Relaxed structures: TaSi2C3

Films of TaSi2C3 were cut with (010) or (110) faces. Each has the bulk's composition, and bare surfaces. Indices refer to the conventional cell of the ordered crystal (Cmc21). The in-plane lattice was held at the bulk's, and all atoms relaxed.

TaSi2C3 (Cmc21), relaxed in PBEsol:
{"group": "Cmc2_1", "cell": {"a": 9.895, "b": 5.661, "c": 4.811}, "sites": [["C", "4a", 0, 0.2912, 0.905], ["C", "8b", 0.1845, 0.1543, 0.3865], ["Si", "8b", 0.1702, 0.1593, 0.0017], ["Ta", "4a", 0, 0.3307, 0.4436]]}

TaSi2C3 (Cmc21), relaxed in r2SCAN+rVV10:
{"group": "Cmc2_1", "cell": {"a": 9.868, "b": 5.647, "c": 4.851}, "sites": [["C", "4a", 0, 0.2883, 0.9047], ["C", "8b", 0.1852, 0.1546, 0.3839], ["Si", "8b", 0.1705, 0.1581, 0.0032], ["Ta", "4a", 0, 0.3312, 0.446]]}

The (010) surface of TaSi2C3 (Cmc21), 8.5 Å film, relaxed in r2SCAN:
36
Lattice="4.8589 0 0 0 9.8805 0 0 0 19.7618" pbc="T T F"
C 4.26 1.82 6.601
Ta 2.363 4.94 6.647
C 4.26 8.06 6.601
Si 2.5 1.7 6.716
Si 2.5 8.18 6.716
C 4.324 4.94 6.87
C 1.925 0 7.175
Ta 4.634 0 7.404
C 1.835 3.188 7.606
Si 4.831 3.284 7.553
Si 4.831 6.596 7.553
C 1.835 6.693 7.606
Ta 2.196 0 9.36
C 4.289 3.147 9.38
Si 2.435 3.285 9.403
Si 2.435 6.596 9.403
C 4.289 6.734 9.38
C 4.388 0 9.562
C 1.958 4.94 10.2
Si 0.006 1.656 10.359
C 1.859 1.794 10.382
Ta 4.625 4.94 10.402
C 1.859 8.087 10.382
Si 0.006 8.225 10.359
Si 2.401 1.656 12.209
C 4.264 1.753 12.156
C 4.264 8.128 12.156
Si 2.401 8.225 12.209
Ta 2.205 4.94 12.357
C 4.354 4.94 12.587
C 1.895 0 12.892
Si 0.071 3.24 13.046
Si 0.071 6.641 13.046
Ta 4.792 0 13.115
C 1.831 3.12 13.16
C 1.831 6.761 13.16

The (010) surface of TaSi2C3 (Cmc21), 8.5 Å film, relaxed in PBEsol:
36
Lattice="4.8113 0 0 0 9.8948 0 0 0 19.7618" pbc="T T F"
C 4.247 1.834 6.566
Ta 2.3 4.947 6.631
C 4.247 8.061 6.566
Si 2.475 1.715 6.726
Si 2.475 8.18 6.726
C 4.281 4.947 6.803
C 1.931 0 7.158
Ta 4.563 0 7.388
Si 4.775 3.301 7.541
Si 4.775 6.594 7.541
C 1.834 3.218 7.633
C 1.834 6.677 7.633
Ta 2.128 0 9.333
C 4.258 3.167 9.368
Si 2.402 3.29 9.437
Si 2.402 6.604 9.437
C 4.258 6.727 9.368
C 4.353 0 9.521
C 1.947 4.947 10.241
Si 4.808 1.657 10.324
Si 4.808 8.238 10.324
C 1.853 1.78 10.394
Ta 4.533 4.947 10.429
C 1.853 8.115 10.394
C 4.24 1.73 12.128
C 4.24 8.165 12.128
Si 2.369 1.646 12.221
Si 2.369 8.248 12.221
Ta 2.157 4.947 12.373
C 4.337 4.947 12.604
C 1.875 0 12.959
Si 0.07 3.233 13.036
Si 0.07 6.662 13.036
Ta 4.705 0 13.131
C 1.842 3.114 13.195
C 1.842 6.781 13.195

The (010) surface of TaSi2C3 (Cmc21), 8.5 Å film, relaxed in r2SCAN+rVV10:
36
Lattice="4.8506 0 0 0 9.8683 0 0 0 19.7618" pbc="T T F"
C 4.256 1.819 6.6
Ta 2.354 4.934 6.645
C 4.256 8.05 6.6
Si 2.495 1.7 6.713
Si 2.495 8.168 6.713
C 4.315 4.934 6.868
C 1.923 0 7.176
Ta 4.624 0 7.406
C 1.834 3.186 7.611
Si 4.823 3.281 7.554
Si 4.823 6.587 7.554
C 1.834 6.682 7.611
Ta 2.189 0 9.358
C 4.283 3.144 9.38
Si 2.43 3.281 9.405
Si 2.43 6.588 9.405
C 4.283 6.724 9.38
C 4.38 0 9.56
C 1.955 4.934 10.202
Si 0.005 1.654 10.356
C 1.858 1.79 10.382
Ta 4.615 4.934 10.404
C 1.858 8.078 10.382
Si 0.005 8.215 10.356
Si 2.397 1.653 12.208
C 4.259 1.748 12.151
C 4.259 8.121 12.151
Si 2.397 8.215 12.208
Ta 2.199 4.934 12.356
C 4.348 4.934 12.586
C 1.89 0 12.893
Si 0.069 3.234 13.049
Si 0.069 6.634 13.049
Ta 4.779 0 13.117
C 1.83 3.115 13.162
C 1.83 6.753 13.162

The (110) surface of TaSi2C3 (Cmc21), 14.8 Å film, relaxed in r2SCAN:
36
Lattice="4.8589 0 0 0 5.692 0 0 0 26.1561" pbc="T T F"
Ta 2.335 3.851 6.459
C 4.33 3.814 6.634
C 1.866 1.967 6.736
Si 0.084 2.105 6.867
C 4.279 0.879 8.069
Si 4.856 4.795 8.147
Si 2.441 0.966 8.159
C 1.858 4.843 8.24
C 1.985 2.005 9.695
Si 2.432 3.857 9.741
C 4.282 4.032 9.771
Ta 4.575 1.927 9.873
C 1.849 4.577 11.37
Si 0 4.709 11.416
Ta 2.15 0.96 11.527
C 4.387 0.839 11.719
C 4.273 3.71 12.875
Si 2.429 3.842 12.983
Si 0 1.969 13.173
C 1.843 2.1 13.281
C 1.958 4.972 14.437
Ta 4.579 4.851 14.629
Si 2.43 1.102 14.74
C 4.279 1.234 14.786
Ta 2.145 3.884 16.283
C 1.852 1.778 16.385
Si 0.003 1.954 16.415
C 4.415 3.806 16.461
C 4.287 0.967 17.916
Si 2.427 1.016 18.009
Si 0.011 4.845 17.997
C 1.85 4.931 18.087
Si 2.514 3.705 19.289
C 4.295 3.844 19.42
C 1.9 1.997 19.522
Ta 4.764 1.96 19.697

The (110) surface of TaSi2C3 (Cmc21), 14.8 Å film, relaxed in PBEsol:
36
Lattice="4.8113 0 0 0 5.6999 0 0 0 26.1561" pbc="T T F"
Ta 2.282 3.863 6.456
C 4.311 3.863 6.551
C 1.868 1.977 6.752
Si 0.078 2.153 6.897
C 4.253 0.887 8.062
Si 4.798 4.799 8.119
Si 2.413 0.955 8.178
C 1.856 4.832 8.237
C 1.968 1.991 9.712
Si 2.399 3.844 9.744
C 4.251 4.029 9.746
Ta 4.508 1.924 9.877
C 1.843 4.582 11.367
Si 4.803 4.717 11.399
Ta 2.111 0.955 11.538
C 4.345 0.839 11.719
C 4.243 3.721 12.866
Si 2.398 3.845 12.986
Si 4.804 1.973 13.17
C 1.838 2.098 13.29
C 1.939 4.98 14.437
Ta 4.516 4.864 14.618
Si 2.397 1.102 14.757
C 4.249 1.236 14.789
Ta 2.103 3.895 16.279
C 1.845 1.789 16.41
Si 4.805 1.975 16.412
C 4.374 3.828 16.444
C 4.261 0.987 17.919
Si 2.393 1.02 18.037
Si 0.007 4.864 17.978
C 1.847 4.932 18.094
Si 2.484 3.665 19.259
C 4.274 3.842 19.404
C 1.905 1.956 19.605
Ta 4.688 1.956 19.7

The (110) surface of TaSi2C3 (Cmc21), 14.8 Å film, relaxed in r2SCAN+rVV10:
36
Lattice="4.8506 0 0 0 5.6848 0 0 0 26.1561" pbc="T T F"
Ta 2.327 3.85 6.461
C 4.321 3.811 6.637
C 1.866 1.966 6.744
Si 0.082 2.102 6.868
C 4.274 0.88 8.076
Si 2.437 0.964 8.166
C 1.856 4.836 8.245
Si 4.847 4.789 8.152
C 1.981 2.001 9.7
Si 2.428 3.85 9.744
C 4.276 4.026 9.773
Ta 4.567 1.923 9.88
C 1.848 4.571 11.37
Si 0 4.702 11.416
Ta 2.145 0.958 11.531
C 4.379 0.835 11.724
C 4.266 3.705 12.873
Si 2.425 3.837 12.982
Si 0 1.966 13.174
C 1.841 2.099 13.283
C 1.954 4.968 14.432
Ta 4.571 4.846 14.625
Si 2.426 1.101 14.74
C 4.273 1.233 14.786
Ta 2.141 3.88 16.276
C 1.851 1.777 16.383
Si 0.002 1.953 16.412
C 4.406 3.802 16.456
C 4.282 0.968 17.912
Si 2.422 1.014 18.005
Si 0.011 4.839 17.99
C 1.849 4.924 18.08
Si 2.507 3.702 19.288
C 4.291 3.837 19.412
C 1.896 1.992 19.519
Ta 4.752 1.953 19.695
